Computed properties of ZrMoTe4 (Cm)

The starting structure is that of MoS2 (R3m), with S replaced by Te and half of the Mo replaced by Zr in one ordered arrangement.

How was it computed?
r2SCAN+rVV10: meta-GGA DFT (our DFT code), gave the structure
HSE06: hybrid DFT (our DFT code), at the r2SCAN+rVV10 geometry
rVV10: plane-wave DFT (our DFT code), relaxed for itself
v2-sregTM: meta-GGA DFT (VASP), at the r2SCAN+rVV10 geometry

Computing times, on virtual CPUs of a shared AMD EPYC server
Method | k-points | One run
r2SCAN+rVV10 (our DFT code) | 10×6×10 | 1.7 min on 2 CPUs
r2SCAN+rVV10 (VASP) | 10×6×10 | not given
rVV10 (our DFT code) | 10×6×10 | 2.2 min on 1 CPU
v2-sregTM (VASP) | 10×6×10 | not given
r2SCAN (VASP) | 10×6×10 | not given
HSE06 (our DFT code) | 10×6×10 | 1.7 min on 12 CPUs
One run is the wall time to compute the 6-atom cell from scratch, at fixed geometry with those k-points, plus any analysis of its bands, orbitals and charges, which differs between methods.

HSE06 tends to make a metal's bands too wide and its moments too large, so a GGA is often nearer to measurement. v2-sregTM is a simplified and regularised form of Tao and Mo's meta-GGA. The density of states is a broadened average over interpolated bands, and can be 20% or more from the value at the Fermi level itself.

Where are the atoms?
The crystal is monoclinic (Cm). Its primitive cell in JSON:
{"lattice_angstrom": [[0.0, 3.7157, 0.0], [-0.9531, 0.0, 6.4048], [6.9998, -1.8578, -0.1494]], "species": ["Zr", "Mo", "Te", "Te", "Te", "Te"], "fractional": [[0.0003, 0.9815, 0.0006], [0.5011, 0.5125, 0.0021], [0.8743, 0.3016, 0.7486], [0.1258, 0.3918, 0.2516], [0.3624, 0.7713, 0.7248], [0.6382, 0.8752, 0.2763]]}

What does the calculation predict?
Formation energy (eV/atom): r2SCAN+rVV10 gives −0.546, rVV10 gives −0.394
Volume per atom (Å³): r2SCAN+rVV10 gives 27.68, rVV10 gives 28.56
Density of states at E_F (states/eV per atom): r2SCAN+rVV10 gives 0.51, HSE06 gives 0.28, rVV10 gives 0.67, v2-sregTM gives 0.59

It has no band gap in r2SCAN+rVV10, and the states at the Fermi level are mainly Mo d and Te p. It has none in HSE06 either.